Relaxed structures: Ca5Ir3O12

In Ca5Ir3O12, one Ir atom in 6 was replaced by Sn or Bi. All runs used one cell of 40 atoms, in which the atoms and the lattice relaxed.

Sn substituting for Ir in Ca5Ir3O12 (P-62m), 1 in 6, relaxed in r2SCAN:
{"group": "Amm2", "cell": {"a": 6.411, "b": 16.277, "c": 9.412}, "sites": [["Ca", "4c", 0.2516, 0, 0.2852], ["Ca", "8f", 0.249, 0.1663, 0.4991], ["Ca", "8f", 0.2502, 0.1431, 0.8581], ["Ir", "2b", 0.5, 0, 0.6688], ["Ir", "4d", 0, 0.1671, 0.167], ["Ir", "4e", 0.5, 0.1673, 0.1661], ["O", "4c", 0.2598, 0, 0.8075], ["O", "4c", 0.2621, 0, 0.5322], ["O", "4d", 0, 0.1016, 0.3435], ["O", "4d", 0, 0.1243, 0.6766], ["O", "4d", 0, 0.2228, 0.9816], ["O", "4e", 0.5, 0.1029, 0.3412], ["O", "4e", 0.5, 0.1187, 0.6748], ["O", "4e", 0.5, 0.2237, 0.981], ["O", "8f", 0.2496, 0.1019, 0.1015], ["O", "8f", 0.2508, 0.2298, 0.2297], ["Sn", "2a", 0, 0, 0.6645]]}

Sn substituting for Ir in Ca5Ir3O12 (P-62m), 1 in 6, relaxed in PBEsol:
{"group": "Amm2", "cell": {"a": 6.401, "b": 16.192, "c": 9.356}, "sites": [["Ca", "4c", 0.2483, 0, 0.2851], ["Ca", "8f", 0.2496, 0.1434, 0.8579], ["Ca", "8f", 0.2509, 0.1663, 0.499], ["Ir", "2a", 0, 0, 0.6694], ["Ir", "4d", 0, 0.1669, 0.1657], ["Ir", "4e", 0.5, 0.1667, 0.1668], ["O", "4c", 0.2361, 0, 0.5318], ["O", "4c", 0.2387, 0, 0.8087], ["O", "4d", 0, 0.1025, 0.3419], ["O", "4d", 0, 0.1194, 0.6751], ["O", "4d", 0, 0.2241, 0.98], ["O", "4e", 0.5, 0.1011, 0.3445], ["O", "4e", 0.5, 0.1255, 0.6769], ["O", "4e", 0.5, 0.223, 0.9809], ["O", "8f", 0.2493, 0.2295, 0.2297], ["O", "8f", 0.2504, 0.1017, 0.1012], ["Sn", "2b", 0.5, 0, 0.6646]]}

Sn substituting for Ir in Ca5Ir3O12 (P-62m), 1 in 6, relaxed in HSE06:
{"group": "Amm2", "cell": {"a": 6.367, "b": 16.308, "c": 9.456}, "sites": [["Ca", "4c", 0.2505, 0, 0.2861], ["Ca", "8f", 0.2487, 0.1656, 0.4987], ["Ca", "8f", 0.2498, 0.1427, 0.8585], ["Ir", "2b", 0.5, 0, 0.6694], ["Ir", "4d", 0, 0.1684, 0.1677], ["Ir", "4e", 0.5, 0.1686, 0.1667], ["O", "4c", 0.2602, 0, 0.8062], ["O", "4c", 0.2615, 0, 0.5337], ["O", "4d", 0, 0.1029, 0.3421], ["O", "4d", 0, 0.1237, 0.6769], ["O", "4d", 0, 0.2228, 0.9829], ["O", "4e", 0.5, 0.1029, 0.3378], ["O", "4e", 0.5, 0.1178, 0.6736], ["O", "4e", 0.5, 0.2225, 0.9815], ["O", "8f", 0.2487, 0.1035, 0.1031], ["O", "8f", 0.2508, 0.2299, 0.2286], ["Sn", "2a", 0, 0, 0.6646]]}

Sn substituting for Ir in Ca5Ir3O12 (P-62m), 1 in 6, relaxed in HSEsol:
{"group": "Amm2", "cell": {"a": 6.323, "b": 16.139, "c": 9.355}, "sites": [["Ca", "4c", 0.2511, 0, 0.2856], ["Ca", "8f", 0.2491, 0.1656, 0.4987], ["Ca", "8f", 0.2502, 0.1426, 0.8586], ["Ir", "2b", 0.5, 0, 0.6693], ["Ir", "4d", 0, 0.1687, 0.1679], ["Ir", "4e", 0.5, 0.1688, 0.1669], ["O", "4c", 0.2598, 0, 0.8065], ["O", "4c", 0.2618, 0, 0.5329], ["O", "4d", 0, 0.1024, 0.3427], ["O", "4d", 0, 0.1243, 0.6767], ["O", "4d", 0, 0.223, 0.9818], ["O", "4e", 0.5, 0.1031, 0.3393], ["O", "4e", 0.5, 0.1184, 0.6737], ["O", "4e", 0.5, 0.2233, 0.9808], ["O", "8f", 0.2492, 0.1036, 0.1031], ["O", "8f", 0.2508, 0.2304, 0.2289], ["Sn", "2a", 0, 0, 0.664]]}

Bi substituting for Ir in Ca5Ir3O12 (P-62m), 1 in 6, relaxed in r2SCAN:
{"group": "Amm2", "cell": {"a": 6.437, "b": 16.421, "c": 9.385}, "sites": [["Bi", "2b", 0.5, 0, 0.663], ["Ca", "4c", 0.2484, 0, 0.2814], ["Ca", "8f", 0.2472, 0.1457, 0.8585], ["Ca", "8f", 0.2484, 0.1674, 0.4963], ["Ir", "2a", 0, 0, 0.6715], ["Ir", "4d", 0, 0.1665, 0.1665], ["Ir", "4e", 0.5, 0.1662, 0.1674], ["O", "4c", 0.23, 0, 0.5307], ["O", "4c", 0.2376, 0, 0.811], ["O", "4d", 0, 0.1016, 0.3411], ["O", "4d", 0, 0.12, 0.6755], ["O", "4d", 0, 0.2244, 0.9813], ["O", "4e", 0.5, 0.1001, 0.3448], ["O", "4e", 0.5, 0.1275, 0.6769], ["O", "4e", 0.5, 0.223, 0.9823], ["O", "8f", 0.2495, 0.228, 0.2319], ["O", "8f", 0.2502, 0.1022, 0.1003]]}

Bi substituting for Ir in Ca5Ir3O12 (P-62m), 1 in 6, relaxed in PBEsol:
{"group": "Amm2", "cell": {"a": 6.427, "b": 16.345, "c": 9.323}, "sites": [["Bi", "2b", 0.5, 0, 0.6625], ["Ca", "4c", 0.2483, 0, 0.2812], ["Ca", "8f", 0.2472, 0.1461, 0.8583], ["Ca", "8f", 0.2485, 0.1675, 0.4962], ["Ir", "2a", 0, 0, 0.6722], ["Ir", "4d", 0, 0.1662, 0.1661], ["Ir", "4e", 0.5, 0.1658, 0.1673], ["O", "4c", 0.2267, 0, 0.5301], ["O", "4c", 0.2351, 0, 0.8122], ["O", "4d", 0, 0.1011, 0.3417], ["O", "4d", 0, 0.1205, 0.6757], ["O", "4d", 0, 0.2248, 0.9804], ["O", "4e", 0.5, 0.0995, 0.3459], ["O", "4e", 0.5, 0.1291, 0.6774], ["O", "4e", 0.5, 0.2232, 0.9817], ["O", "8f", 0.2495, 0.2275, 0.232], ["O", "8f", 0.2503, 0.102, 0.0999]]}

Bi substituting for Ir in Ca5Ir3O12 (P-62m), 1 in 6, relaxed in HSE06:
{"group": "Amm2", "cell": {"a": 6.39, "b": 16.427, "c": 9.435}, "sites": [["Bi", "2b", 0.5, 0, 0.6641], ["Ca", "4c", 0.248, 0, 0.2824], ["Ca", "8f", 0.247, 0.146, 0.86], ["Ca", "8f", 0.2482, 0.1673, 0.4946], ["Ir", "2a", 0, 0, 0.6719], ["Ir", "4d", 0, 0.1672, 0.1669], ["Ir", "4e", 0.5, 0.167, 0.1674], ["O", "4c", 0.2332, 0, 0.5334], ["O", "4c", 0.2394, 0, 0.8091], ["O", "4d", 0, 0.1025, 0.3402], ["O", "4d", 0, 0.1179, 0.6753], ["O", "4d", 0, 0.2242, 0.982], ["O", "4e", 0.5, 0.1006, 0.3429], ["O", "4e", 0.5, 0.1254, 0.6769], ["O", "4e", 0.5, 0.2225, 0.9822], ["O", "8f", 0.2493, 0.2282, 0.2303], ["O", "8f", 0.2496, 0.1033, 0.1016]]}

Bi substituting for Ir in Ca5Ir3O12 (P-62m), 1 in 6, relaxed in HSEsol:
{"group": "Amm2", "cell": {"a": 6.346, "b": 16.255, "c": 9.332}, "sites": [["Bi", "2b", 0.5, 0, 0.6629], ["Ca", "4c", 0.2482, 0, 0.282], ["Ca", "8f", 0.2471, 0.1457, 0.8599], ["Ca", "8f", 0.2482, 0.1673, 0.4951], ["Ir", "2a", 0, 0, 0.6716], ["Ir", "4d", 0, 0.1675, 0.1671], ["Ir", "4e", 0.5, 0.1673, 0.1678], ["O", "4c", 0.2328, 0, 0.5322], ["O", "4c", 0.24, 0, 0.8092], ["O", "4d", 0, 0.1022, 0.3409], ["O", "4d", 0, 0.1188, 0.6749], ["O", "4d", 0, 0.2244, 0.9811], ["O", "4e", 0.5, 0.1005, 0.3441], ["O", "4e", 0.5, 0.1261, 0.6767], ["O", "4e", 0.5, 0.223, 0.9817], ["O", "8f", 0.2494, 0.2287, 0.2308], ["O", "8f", 0.2499, 0.1034, 0.1017]]}
